Relaxed structures: TiSn3O8

One point defect at a time was put into TiSn3O8: O vacancy (site 2 of 3); Ti-on-Sn antisite (site 1 of 2); F interstitial. The perfect cell has 36 atoms. Its lattice was held, and the atoms relaxed.

A neutral O vacancy (site 2 of 3) in TiSn3O8 (C222), 36-atom cell, relaxed in PBE:
35
Lattice="7.9366 -0.0027 0 -1.9862 5.9531 5.1857 1.9862 -5.9531 5.1857" pbc="T T T"
Sn 4.779 -0.065 0.175
O -0.015 0.086 2.134
O 4.061 -0.085 2.257
Ti 3.905 -1.963 2.597
Sn 7.915 -1.975 2.564
Ti -0.02 1.992 2.6
Sn 3.901 1.971 2.567
O 5.88 -2.068 3.033
O 5.989 2.042 3.029
O 2.014 -1.961 3.065
O 1.881 1.967 3.085
O 3.934 -2.069 4.613
O -0.025 1.991 4.621
O 3.929 2.055 4.645
O 7.921 -1.972 4.654
Sn 5.912 -2.085 5.112
Sn 5.93 2.021 5.113
Sn 9.899 -5.902 5.178
Sn 1.976 -1.97 5.206
Sn 1.938 2.013 5.221
O 5.902 -0.02 5.58
O 5.981 -4.075 5.687
O 5.861 4.008 5.673
O 1.864 -3.935 5.771
O 2.059 0.011 5.756
O 1.96 3.989 5.79
O 5.86 -1.96 7.19
O 5.937 1.94 7.195
O 2.029 -2.015 7.33
O 1.935 2.014 7.331
Ti 5.91 -0.01 7.488
Sn 2.171 0.011 7.873
O 7.536 -0.02 8.335
O 4.243 0.001 8.369
O 1.911 0.03 9.832

A neutral Ti-on-Sn antisite (site 1 of 2) in TiSn3O8 (C222), 36-atom cell, relaxed in PBE:
36
Lattice="7.9366 -0.0027 0 -1.9862 5.9531 5.1857 1.9862 -5.9531 5.1857" pbc="T T T"
O 3.969 -0.085 2.1
O -0.001 0.084 2.1
Ti 3.967 -2.029 2.59
Sn 7.938 -1.971 2.588
Ti 0.002 2.027 2.59
Sn 3.966 1.967 2.588
O 2.054 -2.002 3.071
O 5.884 -2.006 3.065
O 1.914 2.001 3.071
O 6.021 2.002 3.065
O 3.968 -1.973 4.616
O 0 1.971 4.616
O 7.938 -1.956 4.668
O 3.967 1.952 4.668
Sn 1.987 -5.919 5.166
Sn 2.003 -1.969 5.203
Sn 5.935 -1.97 5.188
Sn 1.966 1.967 5.203
Sn 5.969 1.966 5.188
Sn 1.981 5.918 5.166
O 5.954 -3.976 5.696
O 5.951 3.971 5.696
O 1.986 -3.938 5.764
O 1.984 -0.001 5.781
O 5.952 -0.002 5.762
O 1.983 3.937 5.764
O 1.988 -1.965 7.336
O 5.949 -1.917 7.313
O 5.955 1.913 7.313
O 1.98 1.963 7.336
Ti 1.984 -0.001 7.788
Ti 5.952 -0.002 7.783
O 0.009 0.01 8.232
O 3.959 -0.012 8.232
O 1.984 -0.001 9.788
O 5.952 -0.002 9.779

A neutral F interstitial in TiSn3O8 (C222), 36-atom cell, spin-polarized, relaxed in PBE:
37
Lattice="7.9366 -0.0027 0 -1.9862 5.9531 5.1857 1.9862 -5.9531 5.1857" pbc="T T T"
O 3.98 -0.037 2.062
O 0 0.092 2.087
Sn 7.953 -1.987 2.543
Ti 3.952 -1.946 2.546
Sn 3.964 2.009 2.534
Ti 0.005 2.016 2.562
O 2.054 -1.962 3.028
O 5.895 -1.951 2.991
O 1.923 2.042 3.038
O 6.014 2.006 3.023
F 3.944 4.627 4.15
O 7.947 -2.022 4.617
O 3.966 -1.888 4.55
O 3.968 1.907 4.628
O -0.001 1.996 4.571
O 7.939 -5.316 4.772
Sn 2.009 -1.972 5.149
Sn 5.937 -1.967 5.079
Sn 1.971 2.029 5.145
Sn 5.966 1.985 5.148
Sn 1.993 -5.901 5.166
O 5.808 -3.963 5.627
O 2.113 -3.926 5.735
O 1.934 0.025 5.662
O 5.991 0.006 5.737
O 1.911 3.996 5.73
O 6.018 4.001 5.666
O 5.986 -1.943 7.121
O 5.947 1.932 7.243
O 1.969 -2.012 7.269
O 1.988 2.074 7.263
Sn 1.974 0.03 7.734
Ti 5.96 -0.046 7.718
O 4.049 0.017 8.214
O 7.848 0.046 8.245
O 1.982 0 9.795
Sn 3.972 -0.002 10.317
